Orthorhombic FePtPd3Mn3 from first principles

This crystal was derived from FePtPd3Ni3 (Pmm2; itself made from Ni3Fe by substitution) by replacing Ni by Mn.

How was it computed?
The geometry is from r2SCAN (VASP, 500 eV cutoff) under symmetry constraints. Values from PBEsol (Quantum ESPRESSO) and the machine-learned potential SevenNet-0 follow a separate relaxation.

Computing times, on virtual CPUs of a shared Intel Xeon server
Method | k-points | One run
r2SCAN (VASP) | 10×10×5 | not given
r2SCAN (GPAW) | 10×10×5 | 21 min on 8 CPUs
PBEsol (Quantum ESPRESSO) | 10×10×5 | not given
SevenNet-0 | n/a | under 1 s on 1 CPU
PBEsol+DMFT (w2dynamics) | 10×10×4 | not given
One run is the wall time to compute the 8-atom cell from scratch, at fixed geometry with those k-points, plus any analysis of its bands, orbitals and charges, which differs between methods. DMFT's k-points and times are for primitive cells, which can have fewer atoms, and one run covers its bands and all the iterations of its loop.

r2SCAN tends to overstate a metal's moments. The formation energy's elemental references include antiferromagnetic fcc Mn. Bulk FePtPd3Mn3 was computed with parallel spins. At its relaxed geometry under PBEsol, one antiparallel start ends about 150 meV per magnetic atom lower, so the moment, gap and stability given are not the ground state's.

What does the calculation predict?
Property | Method and value
Formation energy (eV/atom) | r2SCAN gives −0.336, PBEsol gives −0.047, SevenNet-0 gives −0.149
Spin moment per atom (μB) | r2SCAN gives 2.05, PBEsol gives 1.90
Volume per atom (Å³) | r2SCAN gives 14.75, PBEsol gives 13.99, SevenNet-0 gives 13.86
Bulk modulus (GPa) | SevenNet-0 gives 165

It has no band gap in r2SCAN, and the states at the Fermi level are mainly Fe d, Pd d and Mn d. Dynamical mean-field theory (PBEsol+DMFT in w2dynamics; U = 6.6 eV and J = 0.82 eV on Fe d; U = 6 eV and J = 0.76 eV on Mn d; U = 5.1 eV and J = 0.7 eV on Pd d) describes the paramagnet at 600 K. Such results depend on U and J. The paramagnet is a bad metal, in which d electrons of Mn scatter too strongly to form quasiparticles, so it has no mass enhancement. It has unscreened d moments of up to 4.0 μB.

What is known of its stability?
At 0 K, SevenNet-0 finds no imaginary vibration in a supercell of 32 atoms.

Where are the atoms?
data_FePtPd3Mn3
_symmetry_space_group_name_H-M 'Pmm2'
_symmetry_Int_Tables_number 25
_cell_length_a 3.758
_cell_length_b 3.958
_cell_length_c 7.933
_cell_angle_alpha 90
_cell_angle_beta 90
_cell_angle_gamma 90
loop_
_atom_site_label
_atom_site_fract_x
_atom_site_fract_y
_atom_site_fract_z
Fe1 0 0 0.9987
Mn1 0.5 0.5 0.9882
Mn2 0.5 0 0.2521
Mn3 0.5 0.5 0.5124
Pd1 0 0.5 0.2385
Pd2 0 0.5 0.7542
Pd3 0.5 0 0.7601
Pt1 0 0 0.4958